Relaxed structures: PtGaSi

One point defect at a time was put into PtGaSi: Ga-on-Si antisite; Pt-on-Si antisite. The perfect cell has 24 atoms. Its lattice was held, and the atoms relaxed.

PtGaSi (P4/nmm), relaxed in r2SCAN+D3(BJ)-ATM:
{"group": "P4/nmm", "origin": 2, "cell": {"a": 4.121, "c": 5.819}, "sites": [["Ga", "2a", 0.25, 0.75, 0], ["Pt", "2c", 0.25, 0.25, 0.2766], ["Si", "2b", 0.25, 0.75, 0.5]]}

A neutral Ga-on-Si antisite in PtGaSi (P4/nmm), 24-atom cell, relaxed in r2SCAN:
{"group": "I-4m2", "cell": {"a": 8.252, "c": 11.724}, "sites": [["Ga", "2a", 0, 0, 0], ["Ga", "2c", 0, 0.5, 0.25], ["Ga", "2d", 0, 0.5, 0.75], ["Ga", "4e", 0, 0, 0.2475], ["Ga", "8h", 0.2498, 0.2502, 0.25], ["Pt", "8i", 0, 0.2489, 0.6127], ["Pt", "8i", 0, 0.2588, 0.1131], ["Si", "2b", 0, 0, 0.5], ["Si", "4f", 0, 0.5, 0.5035], ["Si", "8g", 0.25, 0.25, 0]]}

A neutral Ga-on-Si antisite in PtGaSi (P4/nmm), 24-atom cell, relaxed in PBEsol:
{"group": "I-4m2", "cell": {"a": 8.202, "c": 11.83}, "sites": [["Ga", "2a", 0, 0, 0], ["Ga", "2c", 0, 0.5, 0.25], ["Ga", "2d", 0, 0.5, 0.75], ["Ga", "4e", 0, 0, 0.2473], ["Ga", "8h", 0.2499, 0.2501, 0.25], ["Pt", "8i", 0, 0.2491, 0.613], ["Pt", "8i", 0, 0.2587, 0.1135], ["Si", "2b", 0, 0, 0.5], ["Si", "4f", 0, 0.5, 0.5033], ["Si", "8g", 0.2498, 0.2498, 0]]}

A neutral Ga-on-Si antisite in PtGaSi (P4/nmm), 24-atom cell, relaxed in r2SCAN+D3(BJ)-ATM:
{"group": "I-4m2", "cell": {"a": 8.242, "c": 11.639}, "sites": [["Ga", "2b", 0, 0, 0.5], ["Ga", "2c", 0, 0.5, 0.25], ["Ga", "2d", 0, 0.5, 0.75], ["Ga", "4e", 0, 0, 0.2525], ["Ga", "8h", 0.2499, 0.2501, 0.25], ["Pt", "8i", 0, 0.2488, 0.8872], ["Pt", "8i", 0, 0.2587, 0.3868], ["Si", "2a", 0, 0, 0], ["Si", "4f", 0, 0.5, 0.5035], ["Si", "8g", 0.25, 0.25, 0.5]]}

A neutral Pt-on-Si antisite in PtGaSi (P4/nmm), 24-atom cell, relaxed in r2SCAN:
{"group": "I-4m2", "cell": {"a": 8.252, "c": 11.724}, "sites": [["Ga", "2c", 0, 0.5, 0.25], ["Ga", "2d", 0, 0.5, 0.75], ["Ga", "4e", 0, 0, 0.244], ["Ga", "8h", 0.2496, 0.2504, 0.25], ["Pt", "2a", 0, 0, 0], ["Pt", "8i", 0, 0.2491, 0.6135], ["Pt", "8i", 0, 0.267, 0.1148], ["Si", "2b", 0, 0, 0.5], ["Si", "4f", 0, 0.5, 0.5043], ["Si", "8g", 0.2488, 0.2488, 0]]}

A neutral Pt-on-Si antisite in PtGaSi (P4/nmm), 24-atom cell, relaxed in PBEsol:
{"group": "I-4m2", "cell": {"a": 8.202, "c": 11.83}, "sites": [["Ga", "2c", 0, 0.5, 0.25], ["Ga", "2d", 0, 0.5, 0.75], ["Ga", "4e", 0, 0, 0.2443], ["Ga", "8h", 0.2497, 0.2503, 0.75], ["Pt", "2a", 0, 0, 0], ["Pt", "8i", 0, 0.2493, 0.6133], ["Pt", "8i", 0, 0.2662, 0.1159], ["Si", "2b", 0, 0, 0.5], ["Si", "4f", 0, 0.5, 0.5034], ["Si", "8g", 0.2475, 0.2475, 0]]}

A neutral Pt-on-Si antisite in PtGaSi (P4/nmm), 24-atom cell, relaxed in r2SCAN+D3(BJ)-ATM:
{"group": "I-4m2", "cell": {"a": 8.242, "c": 11.639}, "sites": [["Ga", "2c", 0, 0.5, 0.25], ["Ga", "2d", 0, 0.5, 0.75], ["Ga", "4e", 0, 0, 0.2563], ["Ga", "8h", 0.2494, 0.2506, 0.25], ["Pt", "2b", 0, 0, 0.5], ["Pt", "8i", 0, 0.2488, 0.886], ["Pt", "8i", 0, 0.267, 0.3854], ["Si", "2a", 0, 0, 0], ["Si", "4f", 0, 0.5, 0.5048], ["Si", "8g", 0.2492, 0.2492, 0.5]]}
